Computed properties of Sr2VMoO6 (Fm-3m)

This crystal was modelled from Sr2CrReO6 (Fm-3m) by replacing Re by Mo, then replacing Cr by Mn, then replacing Mn by V.

Method
r2SCAN: meta-GGA DFT (our DFT code), gave the structure
PBEsol: plane-wave DFT (our DFT code), relaxed for itself
SevenNet-l3i5: machine-learned potential, relaxed for itself

Computing times, on virtual CPUs of a shared Intel Xeon (Granite Rapids) server
Method | k-points | One run
r2SCAN (our DFT code) | 8×8×8 | 21 s on 1 CPU
r2SCAN (VASP) | 8×8×8 | not given
PBEsol (our DFT code) | 8×8×8 | 10 s on 1 CPU
LAK (VASP) | 8×8×8 | not given
SevenNet-l3i5 | n/a | 1 s on 1 CPU
One run is the wall time to compute the 10-atom cell from scratch, at fixed geometry with those k-points, plus any analysis of its bands, orbitals and charges, which differs between methods.

A machine-learned potential finds that this structure, once disturbed, distorts and gains at least 12 meV per atom. The properties listed below are for a state without spin. A further run found that under PBEsol a magnetic state lies lower, so the missing moment comes from the set-up and isn't that functional's prediction. Bulk Sr2VMoO6 was computed without spin, since parallel spins gain little or nothing in it. At its relaxed geometry under PBEsol, an antiparallel start keeps its moments and ends about 15 meV per magnetic atom lower, so the moment, gap and stability given are not the ground state's. The density of states is a broadened average over interpolated bands, and can be 20% or more from the value at the Fermi level itself.

Structure
The crystal is cubic, Fm-3m (No. 225), with a = 7.799 Å. Its sites are O 24e (0, 0, 0.253); V 4b (0, 0, 1/2); Sr 8c (1/4, 1/4, 1/4); Mo 4a (0, 0, 0).

Properties
Property | Method and value
Formation energy (eV/atom) | r2SCAN gives −2.838, PBEsol gives −2.701
Volume per atom (Å³) | r2SCAN gives 11.86, PBEsol gives 11.68, SevenNet-l3i5 gives 12.85
Bulk modulus (GPa) | PBEsol gives 200
Density of states at E_F (states/eV per atom) | r2SCAN gives 0.36, PBEsol gives 0.35
Shear modulus (GPa) | PBEsol gives 103
Debye temperature from elasticity (K) | PBEsol gives 608
Highest phonon at Γ (cm⁻¹) | PBEsol gives 753, SevenNet-l3i5 gives 757

It has no band gap in r2SCAN, and the states at the Fermi level are mainly V d and Mo d.

Stability
At 0 K, PBEsol finds no imaginary vibration at the zone centre, though SevenNet-l3i5 finds it unstable, with imaginary vibration at the zone centre (down to 247i cm⁻¹).